Relaxed structures: MgTiPt6

In MgTiPt6, every Mg atom was replaced by Al, Zn or In. Each began in the structure of MgTiPt6, and the atoms and the lattice relaxed within its symmetry.

MgTiPt6 (P4/mmm), relaxed in LDA (Quantum ESPRESSO):
{"group": "P4/mmm", "cell": {"a": 3.876, "c": 7.717}, "sites": [["Mg", "1a", 0, 0, 0], ["Pt", "1c", 0.5, 0.5, 0], ["Pt", "1d", 0.5, 0.5, 0.5], ["Pt", "4i", 0, 0.5, 0.2553], ["Ti", "1b", 0, 0, 0.5]]}

MgTiPt6 (P4/mmm), relaxed in r2SCAN-L (VASP):
{"group": "P4/mmm", "cell": {"a": 3.954, "c": 7.873}, "sites": [["Mg", "1a", 0, 0, 0], ["Pt", "1c", 0.5, 0.5, 0], ["Pt", "1d", 0.5, 0.5, 0.5], ["Pt", "4i", 0, 0.5, 0.2553], ["Ti", "1b", 0, 0, 0.5]]}

MgTiPt6 (P4/mmm), relaxed in rev-vdW-DF2 (CP2K):
{"group": "P4/mmm", "cell": {"a": 3.941, "c": 7.853}, "sites": [["Mg", "1a", 0, 0, 0], ["Pt", "1c", 0.5, 0.5, 0], ["Pt", "1d", 0.5, 0.5, 0.5], ["Pt", "4i", 0, 0.5, 0.2564], ["Ti", "1b", 0, 0, 0.5]]}

AlTiPt6 (P4/mmm), relaxed in r2SCAN+SOC (our DFT code):
{"group": "P4/mmm", "cell": {"a": 3.905, "c": 7.791}, "sites": [["Al", "1a", 0, 0, 0], ["Pt", "1c", 0.5, 0.5, 0], ["Pt", "1d", 0.5, 0.5, 0.5], ["Pt", "4i", 0, 0.5, 0.2517], ["Ti", "1b", 0, 0, 0.5]]}

AlTiPt6 (P4/mmm), relaxed in r2SCAN-L (VASP):
{"group": "P4/mmm", "cell": {"a": 3.936, "c": 7.848}, "sites": [["Al", "1a", 0, 0, 0], ["Pt", "1c", 0.5, 0.5, 0], ["Pt", "1d", 0.5, 0.5, 0.5], ["Pt", "4i", 0, 0.5, 0.2518], ["Ti", "1b", 0, 0, 0.5]]}

AlTiPt6 (P4/mmm), relaxed in HSE06 (our DFT code):
{"group": "P4/mmm", "cell": {"a": 3.903, "c": 7.751}, "sites": [["Al", "1a", 0, 0, 0], ["Pt", "1c", 0.5, 0.5, 0], ["Pt", "1d", 0.5, 0.5, 0.5], ["Pt", "4i", 0, 0.5, 0.2522], ["Ti", "1b", 0, 0, 0.5]]}

ZnTiPt6 (P4/mmm), relaxed in r2SCAN+SOC (our DFT code):
{"group": "P4/mmm", "cell": {"a": 3.913, "c": 7.757}, "sites": [["Pt", "1c", 0.5, 0.5, 0], ["Pt", "1d", 0.5, 0.5, 0.5], ["Pt", "4i", 0, 0.5, 0.2528], ["Ti", "1b", 0, 0, 0.5], ["Zn", "1a", 0, 0, 0]]}

ZnTiPt6 (P4/mmm), relaxed in r2SCAN-L (VASP):
{"group": "P4/mmm", "cell": {"a": 3.946, "c": 7.823}, "sites": [["Pt", "1c", 0.5, 0.5, 0], ["Pt", "1d", 0.5, 0.5, 0.5], ["Pt", "4i", 0, 0.5, 0.2535], ["Ti", "1b", 0, 0, 0.5], ["Zn", "1a", 0, 0, 0]]}

ZnTiPt6 (P4/mmm), relaxed in HSE06 (our DFT code):
{"group": "P4/mmm", "cell": {"a": 3.912, "c": 7.726}, "sites": [["Pt", "1c", 0.5, 0.5, 0], ["Pt", "1d", 0.5, 0.5, 0.5], ["Pt", "4i", 0, 0.5, 0.2537], ["Ti", "1b", 0, 0, 0.5], ["Zn", "1a", 0, 0, 0]]}

InTiPt6 (P4/mmm), relaxed in LDA (Quantum ESPRESSO):
{"group": "P4/mmm", "cell": {"a": 3.911, "c": 7.845}, "sites": [["In", "1a", 0, 0, 0], ["Pt", "1c", 0.5, 0.5, 0], ["Pt", "1d", 0.5, 0.5, 0.5], ["Pt", "4i", 0, 0.5, 0.2621], ["Ti", "1b", 0, 0, 0.5]]}

InTiPt6 (P4/mmm), relaxed in r2SCAN+SOC (our DFT code):
{"group": "P4/mmm", "cell": {"a": 3.962, "c": 7.935}, "sites": [["In", "1a", 0, 0, 0], ["Pt", "1c", 0.5, 0.5, 0], ["Pt", "1d", 0.5, 0.5, 0.5], ["Pt", "4i", 0, 0.5, 0.2621], ["Ti", "1b", 0, 0, 0.5]]}

InTiPt6 (P4/mmm), relaxed in r2SCAN-L (VASP):
{"group": "P4/mmm", "cell": {"a": 3.997, "c": 7.998}, "sites": [["In", "1a", 0, 0, 0], ["Pt", "1c", 0.5, 0.5, 0], ["Pt", "1d", 0.5, 0.5, 0.5], ["Pt", "4i", 0, 0.5, 0.2628], ["Ti", "1b", 0, 0, 0.5]]}

InTiPt6 (P4/mmm), relaxed in HSE06 (our DFT code):
{"group": "P4/mmm", "cell": {"a": 3.959, "c": 7.909}, "sites": [["In", "1a", 0, 0, 0], ["Pt", "1c", 0.5, 0.5, 0], ["Pt", "1d", 0.5, 0.5, 0.5], ["Pt", "4i", 0, 0.5, 0.2627], ["Ti", "1b", 0, 0, 0.5]]}

InTiPt6 (P4/mmm), relaxed in rev-vdW-DF2 (CP2K):
{"group": "P4/mmm", "cell": {"a": 3.979, "c": 7.977}, "sites": [["In", "1a", 0, 0, 0], ["Pt", "1c", 0.5, 0.5, 0], ["Pt", "1d", 0.5, 0.5, 0.5], ["Pt", "4i", 0, 0.5, 0.2629], ["Ti", "1b", 0, 0, 0.5]]}

AlTiPt6 (P4/mmm), held on the lattice of MgTiPt6, relaxed in r2SCAN (our DFT code):
{"group": "P4/mmm", "cell": {"a": 3.926, "c": 7.815}, "sites": [["Al", "1a", 0, 0, 0], ["Pt", "1c", 0.5, 0.5, 0], ["Pt", "1d", 0.5, 0.5, 0.5], ["Pt", "4i", 0, 0.5, 0.252], ["Ti", "1b", 0, 0, 0.5]]}

AlTiPt6 (P4/mmm), held on the lattice of MgTiPt6, relaxed in PBEsol (our DFT code):
{"group": "P4/mmm", "cell": {"a": 3.906, "c": 7.778}, "sites": [["Al", "1a", 0, 0, 0], ["Pt", "1c", 0.5, 0.5, 0], ["Pt", "1d", 0.5, 0.5, 0.5], ["Pt", "4i", 0, 0.5, 0.2525], ["Ti", "1b", 0, 0, 0.5]]}

AlTiPt6 (P4/mmm), held on the lattice of MgTiPt6, relaxed in r2SCAN+SOC (our DFT code):
{"group": "P4/mmm", "cell": {"a": 3.924, "c": 7.806}, "sites": [["Al", "1a", 0, 0, 0], ["Pt", "1c", 0.5, 0.5, 0], ["Pt", "1d", 0.5, 0.5, 0.5], ["Pt", "4i", 0, 0.5, 0.2518], ["Ti", "1b", 0, 0, 0.5]]}

AlTiPt6 (P4/mmm), held on the lattice of MgTiPt6, relaxed in r2SCAN-L (VASP):
{"group": "P4/mmm", "cell": {"a": 3.954, "c": 7.873}, "sites": [["Al", "1a", 0, 0, 0], ["Pt", "1c", 0.5, 0.5, 0], ["Pt", "1d", 0.5, 0.5, 0.5], ["Pt", "4i", 0, 0.5, 0.252], ["Ti", "1b", 0, 0, 0.5]]}

AlTiPt6 (P4/mmm), held on the lattice of MgTiPt6, relaxed in HSE06 (our DFT code):
{"group": "P4/mmm", "cell": {"a": 3.92, "c": 7.776}, "sites": [["Al", "1a", 0, 0, 0], ["Pt", "1c", 0.5, 0.5, 0], ["Pt", "1d", 0.5, 0.5, 0.5], ["Pt", "4i", 0, 0.5, 0.2525], ["Ti", "1b", 0, 0, 0.5]]}
